Relaxed structures from a DFT study of In on Ge's site in GeSi (F-43m)

They can include metastable forms and reference structures, such as a clean host or a free molecule. Learned potentials proposed many of the starting structures, and made any amorphous part.

A periodic cell (Ge26InSi27, charge -1), relaxed in DD-RSH-CAM:
54
Lattice="-8.3202 0 8.3202 0 8.3202 8.3202 -8.3202 8.3202 0" pbc="T T T"
In -0.003 0.002 0.005
Si -6.936 6.941 4.148
Si -4.16 4.168 4.159
Si -9.707 9.714 4.155
Ge -5.549 5.553 5.548
Ge -8.322 8.318 5.545
Ge -11.09 11.097 5.55
Si -6.931 4.154 6.931
Si -9.708 6.931 6.932
Si -4.148 6.939 6.936
Si -12.486 9.713 6.932
Si -6.929 9.712 6.931
Si -9.703 12.496 6.937
Ge -8.319 5.537 8.321
Ge -11.095 8.318 8.318
Ge -5.543 8.318 8.322
Ge -13.853 11.103 8.337
Ge -8.32 11.092 8.32
Ge -11.102 13.854 8.337
Si -9.708 4.154 9.71
Si -12.492 6.94 9.704
Si -6.93 6.931 9.709
Si -9.71 9.711 9.711
Si -4.152 9.713 9.708
Si -12.479 12.48 9.696
Si -6.937 12.498 9.702
Si -15.196 9.771 9.765
Si -9.77 15.203 9.771
Ge -11.091 5.553 11.091
Ge -13.861 8.336 11.099
Ge -8.318 8.317 11.096
Ge -16.622 11.103 11.108
Ge -11.098 11.092 11.102
Ge -5.551 11.097 11.088
Ge -13.864 13.854 11.096
Ge -8.335 13.857 11.101
Ge -11.111 16.625 11.114
Si -9.704 6.939 12.492
Si -12.478 9.692 12.481
Si -6.931 9.713 12.486
Si -15.264 12.481 12.481
Si -9.692 12.48 12.482
Si -12.481 15.259 12.483
Ge -11.099 8.335 13.861
Ge -13.859 11.092 13.861
Ge -8.336 11.1 13.855
Ge -16.624 13.856 13.86
Ge -11.095 13.853 13.865
Ge -13.851 16.625 13.851
Si -9.762 9.769 15.198
Si -15.196 15.206 15.196
Si -12.479 12.48 15.267
Ge -11.105 11.102 16.622
Ge -13.859 13.857 16.623
